Computed properties of Te3Se4 (C2/m)

The starting structure is a calculated one from the Open Quantum Materials Database.

How was it computed?
VASP relaxed the cell in r2SCAN+D3(BJ), with PBE PAW potentials (Se, Te), a 450 eV cutoff, Gaussian smearing of 0.1 eV. That geometry also served for PBEsol+D3 (GPAW). A copy was also relaxed with rev-vdW-DF2 (VASP).

Computing times, on virtual CPUs of a shared Intel Xeon server
Method | k-points | One run
r2SCAN+D3(BJ) (VASP) | 9×9×4 | not given
r2SCAN+D3(BJ) (GPAW) | 9×9×4 | 3.7 min on 8 CPUs
rev-vdW-DF2 (VASP) | 9×9×4 | not given
PBEsol+D3 (GPAW) | 9×9×4 | 5 min on 2 CPUs
r2SCAN+D4 (VASP) | 9×9×4 | not given
HSE06+D3(BJ) (VASP) | 8×8×4 | not given
One run is the wall time to compute the 7-atom cell from scratch, at fixed geometry with those k-points, plus any analysis of its bands, orbitals and charges, which differs between methods. HSE06+D3(BJ) (VASP) takes its exact exchange from every second k-point along each axis.

Spin-orbit coupling is left out of the properties listed below, though the crystal holds Te. The density of states is a broadened average over interpolated bands, and can be 20% or more from the value at the Fermi level itself.

Where are the atoms?
The crystal is monoclinic (C2/m). Its primitive cell in JSON:
{"lattice_angstrom": [[0.0, -3.8679, 0.0], [-6.3579, 1.934, 0.3822], [3.2667, 0.0, -8.7233]], "species": ["Se", "Se", "Se", "Se", "Te", "Te", "Te"], "fractional": [[0.9187, 0.8374, 0.5405], [0.0813, 0.1626, 0.4595], [0.6759, 0.3519, 0.0866], [0.3241, 0.6481, 0.9134], [0.0, 0.0, 0.0], [0.708, 0.416, 0.6716], [0.292, 0.584, 0.3284]]}

What is known of its stability?
In r2SCAN+D3(BJ) it is unstable against its elements.

What does the calculation predict?
Property | Method and value
Band gap (eV) | r2SCAN+D3(BJ) gives 0.07, rev-vdW-DF2 gives 0.00, PBEsol+D3 gives 0.00
Formation energy (eV/atom) | r2SCAN+D3(BJ) gives 0.092, rev-vdW-DF2 gives 0.078
Volume per atom (Å³) | r2SCAN+D3(BJ) gives 29.96, rev-vdW-DF2 gives 29.80
Density of states at E_F (states/eV per atom) | rev-vdW-DF2 gives 0.15, PBEsol+D3 gives 0.13